Relaxed structures: KNaMg2As2

In KNaMg2As2, every K atom was replaced by Rb or Cs. Each began in the structure of KNaMg2As2, and the atoms and the lattice relaxed within its symmetry.

KNaMg2As2 (P4mm), relaxed in optB88-vdW (SIESTA):
{"group": "P4mm", "cell": {"a": 4.491, "c": 7.491}, "sites": [["As", "1a", 0, 0, 0.4294], ["As", "1b", 0.5, 0.5, 0.8398], ["K", "1a", 0, 0, 0.9997], ["Mg", "2c", 0, 0.5, 0.6338], ["Na", "1b", 0.5, 0.5, 0.2806]]}

RbNaMg2As2 (P4mm), relaxed in PBEsol (Quantum ESPRESSO):
{"group": "P4mm", "cell": {"a": 4.467, "c": 7.911}, "sites": [["As", "1a", 0, 0, 0.4312], ["As", "1b", 0.5, 0.5, 0.816], ["Mg", "2c", 0, 0.5, 0.6282], ["Na", "1b", 0.5, 0.5, 0.3137], ["Rb", "1a", 0, 0, 0.9997]]}

RbNaMg2As2 (P4mm), relaxed in LDA (GPAW):
{"group": "P4mm", "cell": {"a": 4.415, "c": 7.693}, "sites": [["As", "1a", 0, 0, 0.4311], ["As", "1b", 0.5, 0.5, 0.8215], ["Mg", "2c", 0, 0.5, 0.6295], ["Na", "1b", 0.5, 0.5, 0.3052], ["Rb", "1a", 0, 0, 0.0002]]}

RbNaMg2As2 (P4mm), relaxed in OFR2 (VASP):
{"group": "P4mm", "cell": {"a": 4.432, "c": 8.047}, "sites": [["As", "1a", 0, 0, 0.4306], ["As", "1b", 0.5, 0.5, 0.808], ["Mg", "2c", 0, 0.5, 0.6258], ["Na", "1b", 0.5, 0.5, 0.3272], ["Rb", "1a", 0, 0, 0.9997]]}

RbNaMg2As2 (P4mm), relaxed in optB88-vdW (SIESTA):
{"group": "P4mm", "cell": {"a": 4.502, "c": 7.935}, "sites": [["As", "1a", 0, 0, 0.4303], ["As", "1b", 0.5, 0.5, 0.8182], ["Mg", "2c", 0, 0.5, 0.6283], ["Na", "1b", 0.5, 0.5, 0.3101], ["Rb", "1a", 0, 0, 0.0018]]}

CsNaMg2As2 (P4mm), relaxed in LDA (GPAW):
{"group": "P4mm", "cell": {"a": 4.404, "c": 8.367}, "sites": [["As", "1a", 0, 0, 0.4334], ["As", "1b", 0.5, 0.5, 0.795], ["Cs", "1a", 0, 0, 0.0008], ["Mg", "2c", 0, 0.5, 0.6223], ["Na", "1b", 0.5, 0.5, 0.3431]]}

CsNaMg2As2 (P4mm), relaxed in OFR2 (VASP):
{"group": "P4mm", "cell": {"a": 4.43, "c": 8.536}, "sites": [["As", "1a", 0, 0, 0.4349], ["As", "1b", 0.5, 0.5, 0.7911], ["Cs", "1a", 0, 0, 0.0012], ["Mg", "2c", 0, 0.5, 0.6219], ["Na", "1b", 0.5, 0.5, 0.346]]}

CsNaMg2As2 (P4mm), relaxed in optB88-vdW (SIESTA):
{"group": "P4mm", "cell": {"a": 4.5, "c": 8.518}, "sites": [["As", "1a", 0, 0, 0.4328], ["As", "1b", 0.5, 0.5, 0.7961], ["Cs", "1a", 0, 0, 0.0028], ["Mg", "2c", 0, 0.5, 0.6226], ["Na", "1b", 0.5, 0.5, 0.3402]]}

RbNaMg2As2 (P4mm), held on the lattice of KNaMg2As2, relaxed in r2SCAN (VASP):
{"group": "P4mm", "cell": {"a": 4.477, "c": 7.473}, "sites": [["As", "1a", 0, 0, 0.436], ["As", "1b", 0.5, 0.5, 0.8271], ["Mg", "2c", 0, 0.5, 0.6316], ["Na", "1b", 0.5, 0.5, 0.2891], ["Rb", "1a", 0, 0, 0.0017]]}

RbNaMg2As2 (P4mm), held on the lattice of KNaMg2As2, relaxed in PBEsol (Quantum ESPRESSO):
{"group": "P4mm", "cell": {"a": 4.458, "c": 7.451}, "sites": [["As", "1a", 0, 0, 0.4328], ["As", "1b", 0.5, 0.5, 0.8321], ["Mg", "2c", 0, 0.5, 0.6322], ["Na", "1b", 0.5, 0.5, 0.2875], ["Rb", "1a", 0, 0, 0.0002]]}

RbNaMg2As2 (P4mm), held on the lattice of KNaMg2As2, relaxed in LDA (GPAW):
{"group": "P4mm", "cell": {"a": 4.4, "c": 7.301}, "sites": [["As", "1a", 0, 0, 0.4326], ["As", "1b", 0.5, 0.5, 0.8353], ["Mg", "2c", 0, 0.5, 0.6328], ["Na", "1b", 0.5, 0.5, 0.2835], ["Rb", "1a", 0, 0, 0.0001]]}

RbNaMg2As2 (P4mm), held on the lattice of KNaMg2As2, relaxed in OFR2 (VASP):
{"group": "P4mm", "cell": {"a": 4.428, "c": 7.434}, "sites": [["As", "1a", 0, 0, 0.4328], ["As", "1b", 0.5, 0.5, 0.8301], ["Mg", "2c", 0, 0.5, 0.6314], ["Na", "1b", 0.5, 0.5, 0.29], ["Rb", "1a", 0, 0, 0.0013]]}

RbNaMg2As2 (P4mm), held on the lattice of KNaMg2As2, relaxed in optB88-vdW (SIESTA):
{"group": "P4mm", "cell": {"a": 4.491, "c": 7.49}, "sites": [["As", "1a", 0, 0, 0.4323], ["As", "1b", 0.5, 0.5, 0.8333], ["Mg", "2c", 0, 0.5, 0.632], ["Na", "1b", 0.5, 0.5, 0.2862], ["Rb", "1a", 0, 0, 0.0012]]}
